Relaxed structures: VW4Ge2Si8

One point defect at a time was put into VW4Ge2Si8: V-on-Ge antisite; Ge-on-W antisite (next to 3 Ge and 7 Si); W vacancy (next to 1 Ge and 9 Si). The perfect cell has 45 atoms. Its lattice was held, and the atoms relaxed.

VW4Ge2Si8 (Fmm2), relaxed in r2SCAN:
{"group": "Fmm2", "cell": {"a": 4.557, "b": 22.738, "c": 7.874}, "sites": [["Ge", "8c", 0, 0.0979, 0.835], ["Si", "4a", 0, 0, 0.3338], ["Si", "4a", 0, 0, 0.6605], ["Si", "8c", 0, 0.0985, 0.1639], ["Si", "8c", 0, 0.1995, 0.3353], ["Si", "8c", 0, 0.2007, 0.6655], ["V", "4a", 0, 0, 0.0029], ["W", "8c", 0, 0.1004, 0.4997], ["W", "8c", 0, 0.2006, 0.0019]]}

VW4Ge2Si8 (Fmm2), relaxed in PBEsol:
{"group": "Fmm2", "cell": {"a": 4.542, "b": 22.663, "c": 7.882}, "sites": [["Ge", "8c", 0, 0.0979, 0.8349], ["Si", "4a", 0, 0, 0.3335], ["Si", "4a", 0, 0, 0.6608], ["Si", "8c", 0, 0.0984, 0.1641], ["Si", "8c", 0, 0.1995, 0.3349], ["Si", "8c", 0, 0.2006, 0.6659], ["V", "4a", 0, 0, 0.0029], ["W", "8c", 0, 0.1004, 0.4997], ["W", "8c", 0, 0.2006, 0.0019]]}

A neutral V-on-Ge antisite in VW4Ge2Si8 (Fmm2), 45-atom cell, relaxed in r2SCAN:
45
Lattice="6.8355 0 -3.9372 -6.8355 0 -3.9372 0 11.3691 -3.9372" pbc="T T T"
Ge 0.006 9.15 -10.509
Si -0.001 6.811 -9.175
Si -2.278 9.108 -9.168
Si 2.277 9.132 -9.162
Si 4.557 11.345 -9.103
W 0.008 4.574 -7.881
W -2.279 6.8 -7.891
W 2.283 6.815 -7.887
W -4.549 9.098 -7.867
W -0.008 9.098 -7.867
W 4.557 9.092 -7.87
Si 2.301 0.027 -6.556
Ge 0.005 2.229 -6.578
Si -2.278 4.546 -6.583
Si 2.292 4.536 -6.57
Si -4.56 6.842 -6.575
Si 0.003 6.842 -6.575
Si 4.557 6.819 -6.57
Ge -2.279 9.133 -6.571
Ge 2.272 9.15 -6.572
Si 4.557 4.502 -5.267
Si -4.57 0.002 -5.221
Si 0.013 0.002 -5.221
Si -2.278 2.256 -5.213
Si 2.317 2.269 -5.237
Si -4.558 4.575 -5.245
Si 0.001 4.575 -5.245
Si -2.278 6.803 -5.233
Si 2.28 6.811 -5.238
Si 0.002 9.132 -5.225
V -2.278 0.001 -3.981
W 4.557 2.281 -3.963
W -2.278 4.541 -3.951
W -0.004 6.815 -3.95
V -6.813 0.008 -3.947
V 2.256 0.008 -3.947
W -4.542 2.291 -3.937
W -0.015 2.291 -3.937
W 2.27 4.574 -3.944
V -2.279 2.064 -2.662
Si -0.022 0.027 -2.618
Si 4.557 0.008 -2.632
Ge 2.274 2.229 -2.64
Si -0.014 4.536 -2.632
Si -0.039 2.269 -1.3

A neutral V-on-Ge antisite in VW4Ge2Si8 (Fmm2), 45-atom cell, relaxed in PBEsol:
45
Lattice="6.8135 0 -3.9412 -6.8135 0 -3.9412 0 11.3313 -3.9412" pbc="T T T"
Ge 0.006 9.12 -10.519
Si -0.002 6.791 -9.188
Si -2.271 9.078 -9.179
Si 2.27 9.103 -9.172
Si 4.542 11.306 -9.11
W 0.007 4.559 -7.889
W -2.271 6.777 -7.899
W 2.275 6.793 -7.895
W -4.535 9.071 -7.875
W -0.007 9.071 -7.875
W 4.542 9.061 -7.878
V -2.271 11.328 -7.931
Si 2.292 0.029 -6.559
Ge 0.005 2.223 -6.583
Si -2.271 4.528 -6.587
Si 2.282 4.524 -6.574
Si -4.544 6.821 -6.579
Si 0.002 6.821 -6.579
Si 4.542 6.794 -6.574
Ge -2.271 9.102 -6.577
Ge 2.265 9.12 -6.578
Si 4.542 4.474 -5.281
Si -4.542 4.557 -5.254
Si 0 4.557 -5.254
Si -4.555 0.005 -5.229
Si 0.012 0.005 -5.229
Si -2.271 2.246 -5.212
Si 2.313 2.265 -5.246
Si -2.271 6.781 -5.242
Si 2.273 6.791 -5.247
Si 0.001 9.103 -5.23
W 4.542 2.269 -3.97
W -2.271 4.522 -3.953
W -0.003 6.793 -3.954
V -6.792 0.011 -3.949
V 2.249 0.011 -3.949
W -4.528 2.285 -3.94
W -0.014 2.285 -3.94
W 2.265 4.559 -3.948
V -2.271 2.036 -2.666
Si -0.021 0.029 -2.618
Si 4.542 0.009 -2.63
Ge 2.266 2.223 -2.642
Si -0.011 4.524 -2.633
Si -0.042 2.265 -1.305

A neutral Ge-on-W antisite (next to 3 Ge and 7 Si) in VW4Ge2Si8 (Fmm2), 45-atom cell, relaxed in r2SCAN:
45
Lattice="6.8355 0 -3.9372 -6.8355 0 -3.9372 0 11.3691 -3.9372" pbc="T T T"
Ge 0 9.145 -10.513
Si -2.278 11.19 -10.425
Si -0.001 6.831 -9.182
Si 2.278 9.13 -9.167
Si -2.278 9.099 -9.148
W 0.006 4.592 -7.893
W -2.278 6.841 -7.894
W 2.268 6.809 -7.894
W -4.578 9.106 -7.873
W 0.021 9.106 -7.873
W 4.557 9.054 -7.875
Ge 0.063 2.278 -6.583
Si -2.278 4.582 -6.622
Si 2.285 4.567 -6.573
Si 4.557 6.812 -6.582
Si -4.557 6.856 -6.579
Si 0 6.856 -6.579
Ge -2.279 9.118 -6.594
Ge 2.278 9.145 -6.576
Si -4.551 4.594 -5.255
Si -0.006 4.594 -5.255
Si -2.278 11.213 -5.274
Si -4.559 0.01 -5.2
Si 0.002 0.01 -5.2
Si -2.279 2.232 -5.151
Si 2.207 2.289 -5.227
Si 4.557 4.613 -5.216
Si -2.278 6.786 -5.246
Si 2.279 6.831 -5.245
Si 0.001 9.13 -5.23
V -2.279 -0.001 -3.953
V 2.321 0.044 -3.958
V 6.793 0.044 -3.958
W -2.279 4.559 -3.961
W 2.273 4.592 -3.956
W 0.011 6.809 -3.957
Ge 4.557 1.911 -3.888
W -4.532 2.311 -3.938
W -0.025 2.311 -3.938
Ge -2.278 2.232 -2.653
Si -4.56 0.009 -2.63
Si 0.003 0.009 -2.63
Ge 2.216 2.278 -2.646
Si -0.007 4.567 -2.636
Si 0.072 2.289 -1.29

A neutral Ge-on-W antisite (next to 3 Ge and 7 Si) in VW4Ge2Si8 (Fmm2), 45-atom cell, relaxed in PBEsol:
45
Lattice="6.8135 0 -3.9412 -6.8135 0 -3.9412 0 11.3313 -3.9412" pbc="T T T"
Ge 0 9.115 -10.523
Si -2.271 11.174 -10.441
Si -0.002 6.808 -9.194
Si -2.271 9.072 -9.16
Si 2.271 9.1 -9.178
W 0.005 4.573 -7.9
W -2.271 6.814 -7.902
W 2.26 6.787 -7.901
W 4.542 9.026 -7.883
W -4.561 9.074 -7.881
W 0.019 9.074 -7.881
V -2.271 11.329 -7.9
Si 2.267 0.007 -6.571
Ge 0.057 2.263 -6.585
Si 2.276 4.549 -6.578
Si -2.271 4.557 -6.618
Si -4.542 6.832 -6.583
Si -0.001 6.832 -6.583
Si 4.542 6.79 -6.586
Ge -2.271 9.091 -6.598
Ge 2.271 9.115 -6.582
Si -4.537 4.574 -5.262
Si -0.005 4.574 -5.262
Si -2.271 6.766 -5.253
Si 2.273 6.808 -5.253
Si -2.271 11.193 -5.275
Si -4.546 0.009 -5.208
Si 0.004 0.009 -5.208
Si -2.271 2.222 -5.162
Si 2.206 2.275 -5.237
Si 4.542 4.586 -5.23
Si 0 9.1 -5.236
V 2.309 0.038 -3.962
V 6.776 0.038 -3.962
W -2.271 4.544 -3.964
W 2.266 4.573 -3.959
W 0.011 6.787 -3.96
Ge 4.542 1.967 -3.899
W -4.522 2.299 -3.941
W -0.021 2.299 -3.941
Ge -2.271 2.222 -2.657
Si 0.004 0.007 -2.63
Ge 2.214 2.263 -2.643
Si -0.005 4.549 -2.636
Si 0.066 2.275 -1.295

A neutral W vacancy (next to 1 Ge and 9 Si) in VW4Ge2Si8 (Fmm2), 45-atom cell, relaxed in r2SCAN:
44
Lattice="6.8355 0 -3.9372 -6.8355 0 -3.9372 0 11.3691 -3.9372" pbc="T T T"
Ge 0 9.104 -10.5
Si -2.27 9.132 -9.168
Si 2.27 9.132 -9.168
Si 0 6.695 -9.125
W -2.277 6.804 -7.884
W 2.277 6.804 -7.884
W -4.548 9.081 -7.872
W 0 9.106 -7.873
W 4.548 9.081 -7.872
Si -2.264 0.003 -6.565
Si 2.264 0.003 -6.565
Ge 0 2.374 -6.622
Si -2.274 4.543 -6.596
Si 2.274 4.543 -6.596
Si -4.555 6.829 -6.564
Si 0 6.77 -6.607
Si 4.555 6.829 -6.564
Ge -2.272 9.142 -6.572
Ge 2.272 9.142 -6.572
Si -4.564 -0.001 -5.207
Si 0 0.031 -5.224
Si 4.564 -0.001 -5.207
Si -2.277 2.239 -5.241
Si 2.277 2.239 -5.241
Si -4.602 4.558 -5.2
Si 0 4.571 -5.219
Si 4.602 4.558 -5.2
Si -2.281 6.802 -5.248
Si 2.281 6.802 -5.248
Si 0 9.103 -5.233
V -2.289 0.007 -3.962
V 2.289 0.007 -3.962
W -2.251 4.563 -3.951
W 2.251 4.563 -3.951
V 0 11.359 -3.958
W -4.552 2.285 -3.941
W 0 2.281 -3.939
W 4.552 2.285 -3.941
W 0 6.81 -3.949
Si 0 4.536 -2.653
Si 0 0.011 -2.628
Ge -2.286 2.229 -2.637
Ge 2.286 2.229 -2.637
Si 0 2.266 -1.278

A neutral W vacancy (next to 1 Ge and 9 Si) in VW4Ge2Si8 (Fmm2), 45-atom cell, relaxed in PBEsol:
44
Lattice="6.8135 0 -3.9412 -6.8135 0 -3.9412 0 11.3313 -3.9412" pbc="T T T"
Ge 0 9.075 -10.51
Si -2.263 9.102 -9.178
Si 2.263 9.102 -9.178
Si -4.55 11.33 -9.156
Si 4.55 11.33 -9.156
Si 0 6.674 -9.139
W -2.271 6.784 -7.892
W 2.271 6.784 -7.892
W -4.533 9.051 -7.88
W 0 9.075 -7.881
W 4.533 9.051 -7.88
Si -2.257 0.002 -6.57
Si 2.257 0.002 -6.57
Ge 0 2.362 -6.628
Si -2.259 4.527 -6.6
Si 2.259 4.527 -6.6
Si 0 6.74 -6.613
Si -4.54 6.808 -6.569
Si 4.54 6.808 -6.569
Ge -2.264 9.113 -6.579
Ge 2.264 9.113 -6.579
Si -2.274 6.783 -5.256
Si 2.274 6.783 -5.256
Si 0 0.03 -5.233
Si -2.27 2.231 -5.246
Si 2.27 2.231 -5.246
Si -4.592 4.54 -5.208
Si 4.592 4.54 -5.208
Si 0 4.554 -5.227
Si 0 9.072 -5.24
V -2.283 0.007 -3.966
V 2.283 0.007 -3.966
W -2.247 4.548 -3.954
W 2.247 4.548 -3.954
W 0 6.787 -3.952
V 0 11.322 -3.962
W -4.537 2.275 -3.945
W 0 2.272 -3.944
W 4.537 2.275 -3.945
Si 0 4.519 -2.652
Si 0 0.013 -2.628
Ge -2.278 2.22 -2.639
Ge 2.278 2.22 -2.639
Si 0 2.272 -1.279
